Relaxed structures: Cr2MnAs3

In Cr2MnAs3, every As atom was replaced by P or Sb. Each began in the structure of Cr2MnAs3, and the atoms and the lattice relaxed within its symmetry.

Cr2MnP3 (P-3m1), held on the lattice of Cr2MnAs3, spin-polarized, relaxed in PBEsol (Quantum ESPRESSO):
{"group": "P-3m1", "cell": {"a": 3.591, "c": 16.361}, "sites": [["Cr", "1a", 0, 0, 0], ["Cr", "1b", 0, 0, 0.5], ["Cr", "2c", 0, 0, 0.3307], ["Mn", "2c", 0, 0, 0.1656], ["P", "2d", "1/3", "2/3", 0.2469], ["P", "2d", "1/3", "2/3", 0.5846], ["P", "2d", "1/3", "2/3", 0.9162]]}
